Relaxed structures: TaNbV2O6

In TaNbV2O6, one Ta atom in 4 was replaced by Zr or W. All runs used one cell of 40 atoms, in which the atoms and the lattice relaxed.

Zr substituting for Ta in TaNbV2O6 (R3), 1 in 4, spin-polarized, relaxed in r2SCAN:
{"group": "R3", "cell": {"a": 10.296, "c": 14.587}, "sites": [["Nb", "3a", 0, 0, 0.5035], ["Nb", "9b", 0.1662, 0.3394, 0.8348], ["O", "9b", 0.0005, 0.8268, 0.2624], ["O", "9b", 0.0023, 0.1594, 0.0954], ["O", "9b", 0.0095, 0.3405, 0.9317], ["O", "9b", 0.0125, 0.8332, 0.9264], ["O", "9b", 0.0148, 0.1753, 0.4261], ["O", "9b", 0.0151, 0.6747, 0.4277], ["O", "9b", 0.1602, 0.4844, 0.4262], ["O", "9b", 0.1654, 0.1585, 0.598], ["Ta", "9b", 0.1659, 0.8326, 0.3353], ["V", "3a", 0, 0, 0.1885], ["V", "3a", 0, 0, 0.6883], ["V", "9b", 0.0019, 0.4987, 0.1891], ["V", "9b", 0.1661, 0.8285, 0.0206], ["Zr", "3a", 0, 0, 0.995]]}

W substituting for Ta in TaNbV2O6 (R3), 1 in 4, spin-polarized, relaxed in r2SCAN:
{"group": "R3", "cell": {"a": 10.155, "c": 14.804}, "sites": [["Nb", "3a", 0, 0, 0.4991], ["Nb", "9b", 0.0115, 0.5013, 0.5043], ["O", "9b", 0.0051, 0.3366, 0.9334], ["O", "9b", 0.0087, 0.8432, 0.9274], ["O", "9b", 0.0132, 0.1806, 0.4242], ["O", "9b", 0.0166, 0.674, 0.4247], ["O", "9b", 0.1587, 0.6748, 0.9328], ["O", "9b", 0.1636, 0.0109, 0.1022], ["O", "9b", 0.1675, 0.1629, 0.592], ["O", "9b", 0.1683, 0.4924, 0.4215], ["Ta", "9b", 0.1653, 0.8299, 0.3333], ["V", "3a", 0, 0, 0.194], ["V", "3a", 0, 0, 0.6786], ["V", "9b", 0.0128, 0.5058, 0.6902], ["V", "9b", 0.1656, 0.3393, 0.5189], ["W", "3a", 0, 0, 0.0106]]}

W substituting for Ta in TaNbV2O6 (R3), 1 in 4, spin-polarized, relaxed in PBEsol (doubtful):
{"group": "R3", "cell": {"a": 9.767, "c": 15.169}, "sites": [["Nb", "3a", 0, 0, 0.5002], ["Nb", "9b", 0.019, 0.5109, 0.5071], ["O", "9b", 0.0023, 0.1784, 0.4252], ["O", "9b", 0.0067, 0.6723, 0.4226], ["O", "9b", 0.0085, 0.3401, 0.5992], ["O", "9b", 0.1634, 0.0037, 0.1044], ["O", "9b", 0.1636, 0.1566, 0.9298], ["O", "9b", 0.1662, 0.6791, 0.9328], ["O", "9b", 0.1663, 0.0088, 0.7565], ["O", "9b", 0.1668, 0.1643, 0.5905], ["Ta", "9b", 0.0003, 0.4986, 0.0021], ["V", "3a", 0, 0, 0.1908], ["V", "3a", 0, 0, 0.6753], ["V", "9b", 0.0207, 0.5092, 0.6868], ["V", "9b", 0.1672, 0.827, 0.5149], ["W", "3a", 0, 0, 0.0149]]}

W substituting for Ta in TaNbV2O6 (R3), 1 in 4, spin-polarized, relaxed in HSE06:
{"group": "R3", "cell": {"a": 10.287, "c": 14.652}, "sites": [["Nb", "3a", 0, 0, 0.5004], ["Nb", "9b", 0.009, 0.502, 0.5018], ["O", "9b", 0.01, 0.3408, 0.9317], ["O", "9b", 0.0176, 0.8459, 0.9241], ["O", "9b", 0.0176, 0.1843, 0.422], ["O", "9b", 0.0191, 0.6768, 0.4254], ["O", "9b", 0.1545, 0.6718, 0.9317], ["O", "9b", 0.1638, 0.4862, 0.4227], ["O", "9b", 0.1656, 0.0168, 0.1011], ["O", "9b", 0.1685, 0.1613, 0.5971], ["Ta", "9b", 0.1668, 0.8322, 0.3324], ["V", "3a", 0, 0, 0.195], ["V", "3a", 0, 0, 0.6838], ["V", "9b", 0.0009, 0.4977, 0.1882], ["V", "9b", 0.0087, 0.503, 0.6919], ["W", "3a", 0, 0, 0.0074]]}
